Relaxed structures: Ga2InNSb2

In Ga2InNSb2, a fraction x of the Sb atoms was replaced by As. Every composition used one cell of 12 atoms with 4 of these sites, and the atoms and the lattice relaxed.

Ga2InNSb2 (Cm), relaxed in r2SCAN (our DFT code):
{"group": "Cm", "cell": {"a": 7.011, "b": 12.092, "c": 4.093, "beta": 125.72}, "sites": [["Ga", "4b", 0.04, 0.3661, 0.04], ["In", "2a", 0.4206, 0.5, 0.9205], ["N", "2a", 0.2276, 0.5, 0.2276], ["Sb", "4b", 0.2609, 0.1704, 0.261]]}

Ga2InNSb2 (Cm), relaxed in PBEsol (our DFT code):
{"group": "Cm", "cell": {"a": 6.98, "b": 12.061, "c": 4.066, "beta": 125.63}, "sites": [["Ga", "4b", 0.0404, 0.3664, 0.0404], ["In", "2a", 0.4203, 0.5, 0.9203], ["N", "2a", 0.2298, 0.5, 0.2299], ["Sb", "4b", 0.2595, 0.1708, 0.2595]]}

Ga2InNSb2 (started in Cm), relaxed in HSE06 (our DFT code):
{"group": "Imm2", "cell": {"a": 4.09, "b": 12.095, "c": 5.676}, "sites": [["Ga", "4d", 0, 0.3665, 0.9606], ["In", "2a", 0, 0, 0.0782], ["N", "2b", 0, 0.5, 0.7714], ["Sb", "4d", 0, 0.1704, 0.7398]]}

Ga2InNSb2 (Cm), relaxed in HSEsol+SOC (our DFT code):
{"group": "Cm", "cell": {"a": 6.927, "b": 11.982, "c": 4.047, "beta": 125.74}, "sites": [["Ga", "4b", 0.0401, 0.3662, 0.0401], ["In", "2a", 0.4208, 0.5, 0.9207], ["N", "2a", 0.2295, 0.5, 0.2295], ["Sb", "4b", 0.2598, 0.1702, 0.2598]]}

Ga2InNSb2 (Cm), relaxed in vdW-DF-C09 (SIESTA):
{"group": "Cm", "cell": {"a": 7.048, "b": 12.163, "c": 4.113, "beta": 125.69}, "sites": [["Ga", "4b", 0.0391, 0.3663, 0.039], ["In", "2a", 0.4222, 0.5, 0.9221], ["N", "2a", 0.231, 0.5, 0.231], ["Sb", "4b", 0.2594, 0.1708, 0.2594]]}

Ga4In2N2Sb3As (P1), relaxed in PBEsol (our DFT code):
12
Lattice="2.0084 5.9579 2.8213 -2.0064 5.9406 -2.7863 -4.0132 0.0159 5.6064" pbc="T T T"
Ga -0.004 4.395 0.24
Ga 0.081 7.58 0.173
N -4.021 5.924 1.3
N 0.008 6.008 1.298
Sb 0 2.053 1.452
Sb -0.004 9.863 1.497
In -1.998 6.041 2.422
Ga -2.08 1.57 2.961
Ga -2.004 10.195 3.144
Sb -2.004 3.91 4.271
As -2 7.96 4.298
In -2.013 5.981 7.99

Ga4In2N2Sb3As (P1), relaxed in HSE06 (our DFT code):
12
Lattice="2.0186 5.972 2.824 -2.0165 5.9552 -2.79 -4.0334 0.0155 5.6128" pbc="T T T"
Ga -0.005 4.402 0.237
Ga 0.079 7.596 0.174
N -4.043 5.941 1.296
N 0.01 6.019 1.296
Sb 0.001 2.049 1.456
Sb -0.001 9.891 1.5
In -2.008 6.053 2.432
Ga -2.089 1.577 2.962
Ga -2.013 10.225 3.135
Sb -2.017 3.926 4.28
As -2.011 7.976 4.305
In -2.023 5.994 8.002

Ga2InNSbAs (Cm), relaxed in r2SCAN (our DFT code):
{"group": "Cm", "cell": {"a": 12.941, "b": 3.979, "c": 5.56, "beta": 114.85}, "sites": [["As", "2a", 0.1688, 0, 0.4309], ["Ga", "2a", 0.1353, 0.5, 0.6509], ["Ga", "2a", 0.3581, 0, 0.4124], ["In", "2a", 0.0081, 0, 0.938], ["N", "2a", 0.0019, 0.5, 0.7278], ["Sb", "2a", 0.3277, 0.5, 0.0902]]}

Ga2InNSbAs (started in Cm), relaxed in PBEsol (our DFT code):
12
Lattice="1.9778 5.8748 2.8056 -1.9778 5.8456 -2.7439 -3.956 0.0293 5.5498" pbc="T T T"
Ga 0 7.441 0.124
Ga 0 4.203 0.33
N -3.956 5.89 1.294
N 0 5.89 1.294
As 0 1.99 1.458
Sb 0 9.704 1.5
In -1.978 5.97 2.417
Ga -1.978 1.595 2.868
Ga -1.978 10.078 3.136
Sb -1.978 3.858 4.244
As -1.978 7.865 4.264
In -1.978 5.999 7.967

Ga2InNSbAs (Cm), relaxed in HSE06 (our DFT code):
{"group": "Cm", "cell": {"a": 12.944, "b": 3.974, "c": 5.556, "beta": 114.83}, "sites": [["As", "2a", 0.1687, 0, 0.4299], ["Ga", "2a", 0.1349, 0.5, 0.6506], ["Ga", "2a", 0.3586, 0, 0.4128], ["In", "2a", 0.008, 0, 0.9383], ["N", "2a", 0.0019, 0.5, 0.7289], ["Sb", "2a", 0.3278, 0.5, 0.0895]]}

Ga2InNSbAs (Cm), relaxed in HSEsol+SOC (our DFT code):
{"group": "Cm", "cell": {"a": 12.829, "b": 3.933, "c": 5.504, "beta": 114.83}, "sites": [["As", "2a", 0.3314, 0.5, 0.5706], ["Ga", "2a", 0.1416, 0.5, 0.5866], ["Ga", "2a", 0.365, 0, 0.3492], ["In", "2a", 0.4919, 0.5, 0.0623], ["N", "2a", 0.498, 0, 0.2704], ["Sb", "2a", 0.1721, 0, 0.9109]]}

Ga2InNSbAs (started in Cm), relaxed in vdW-DF-C09 (SIESTA):
12
Lattice="2.0014 5.9277 2.8283 -2.0012 5.9007 -2.7715 -4.0026 0.0269 5.5999" pbc="T T T"
Ga -0.001 7.511 0.12
Ga 0.001 4.242 0.32
N -4.002 5.944 1.309
N 0 5.944 1.309
As -0.001 2.007 1.471
Sb 0 9.794 1.507
In -2.001 6.021 2.443
Ga -2.002 1.61 2.891
Ga -2.001 10.17 3.148
Sb -2.001 3.893 4.279
As -2.002 7.935 4.299
In -2.001 6.048 8.043

Ga4In2N2SbAs3 (P1), relaxed in PBEsol (our DFT code):
12
Lattice="1.9561 5.7789 2.7213 -1.9547 5.7915 -2.749 -3.9092 -0.0136 5.4692" pbc="T T T"
Ga 0.002 4.11 0.15
Ga -0.07 7.402 0.208
N -0.005 5.737 1.228
N -3.904 5.806 1.224
As 0.004 1.968 1.442
As 0.001 9.596 1.405
In -1.963 5.686 2.349
Ga -1.958 10.031 2.792
Ga -1.878 1.663 2.957
Sb -1.952 7.786 4.136
As -1.957 3.802 4.167
In -1.946 5.76 7.856

Ga4In2N2SbAs3 (P1), relaxed in HSE06 (our DFT code):
12
Lattice="1.9613 5.7901 2.7307 -1.9597 5.8026 -2.7581 -3.9193 -0.0135 5.4876" pbc="T T T"
Ga 0.002 4.122 0.15
Ga -0.07 7.418 0.208
N -3.913 5.815 1.227
N -0.006 5.751 1.23
As 0.003 1.969 1.446
As 0.001 9.621 1.411
In -1.968 5.699 2.356
Ga -1.963 10.046 2.808
Ga -1.885 1.664 2.968
As -1.96 3.814 4.18
Sb -1.958 7.793 4.151
In -1.95 5.772 7.883

Ga2InNAs2 (Imm2), relaxed in r2SCAN (our DFT code):
{"group": "Imm2", "cell": {"a": 3.865, "b": 11.412, "c": 5.422}, "sites": [["As", "4d", 0, 0.1712, 0.2637], ["Ga", "4d", 0, 0.3567, 0.0291], ["In", "2a", 0, 0, 0.9401], ["N", "2b", 0, 0.5, 0.2244]]}

Ga2InNAs2 (Imm2), relaxed in PBEsol (our DFT code):
{"group": "Imm2", "cell": {"a": 3.854, "b": 11.403, "c": 5.407}, "sites": [["As", "4d", 0, 0.1715, 0.7372], ["Ga", "4d", 0, 0.3572, 0.971], ["In", "2a", 0, 0, 0.0596], ["N", "2b", 0, 0.5, 0.7742]]}

Ga2InNAs2 (Imm2), relaxed in HSE06 (our DFT code):
{"group": "Imm2", "cell": {"a": 3.864, "b": 11.423, "c": 5.422}, "sites": [["As", "4d", 0, 0.171, 0.2628], ["Ga", "4d", 0, 0.3573, 0.0293], ["In", "2a", 0, 0, 0.9403], ["N", "2b", 0, 0.5, 0.2256]]}

Ga2InNAs2 (Imm2), relaxed in HSEsol+SOC (our DFT code):
{"group": "Imm2", "cell": {"a": 3.828, "b": 11.325, "c": 5.371}, "sites": [["As", "4d", 0, 0.171, 0.2626], ["Ga", "4d", 0, 0.3571, 0.0295], ["In", "2a", 0, 0, 0.9399], ["N", "2b", 0, 0.5, 0.2262]]}

Ga2InNAs2 (Imm2), relaxed in vdW-DF-C09 (SIESTA):
{"group": "Imm2", "cell": {"a": 3.896, "b": 11.507, "c": 5.461}, "sites": [["As", "4d", 0, 0.1714, 0.2625], ["Ga", "4d", 0, 0.3572, 0.0283], ["In", "2a", 0, 0, 0.9414], ["N", "2b", 0, 0.5, 0.2268]]}
